Relaxed structures: Ni2AuAgPb4

In Ni2AuAgPb4, a fraction x of the Ag atoms was replaced by Cu. Every composition used one cell of 16 atoms with 2 of these sites, and the atoms and the lattice relaxed.

Ni4Au2CuAgPb8 (C2/m), relaxed in PBEsol:
{"group": "C2/m", "cell": {"a": 10.539, "b": 8.549, "c": 9.055, "beta": 125.52}, "sites": [["Ag", "2a", 0, 0, 0], ["Au", "4f", 0.25, 0.25, 0.5], ["Cu", "2b", 0, 0.5, 0], ["Ni", "4h", 0, 0.247, 0.5], ["Ni", "4i", 0.2447, 0.5, 0.0006], ["Pb", "4i", 0.1895, 0.5, 0.6677], ["Pb", "4i", 0.197, 0, 0.6741], ["Pb", "8j", 0.0559, 0.2548, 0.8391]]}

Ni2AuCuPb4 (P2/m), relaxed in r2SCAN:
{"group": "P2/m", "cell": {"a": 5.26, "b": 4.264, "c": 7.386, "beta": 90.19}, "sites": [["Au", "1h", 0.5, 0.5, 0.5], ["Cu", "1d", 0.5, 0, 0], ["Ni", "1a", 0, 0, 0], ["Ni", "1f", 0, 0.5, 0.5], ["Pb", "2m", 0.2148, 0, 0.6754], ["Pb", "2n", 0.2378, 0.5, 0.1548]]}

Ni2AuCuPb4 (P2/m), relaxed in PBEsol:
{"group": "P2/m", "cell": {"a": 5.212, "b": 4.236, "c": 7.344, "beta": 90.24}, "sites": [["Au", "1h", 0.5, 0.5, 0.5], ["Cu", "1d", 0.5, 0, 0], ["Ni", "1a", 0, 0, 0], ["Ni", "1f", 0, 0.5, 0.5], ["Pb", "2m", 0.2165, 0, 0.6755], ["Pb", "2n", 0.2382, 0.5, 0.1555]]}
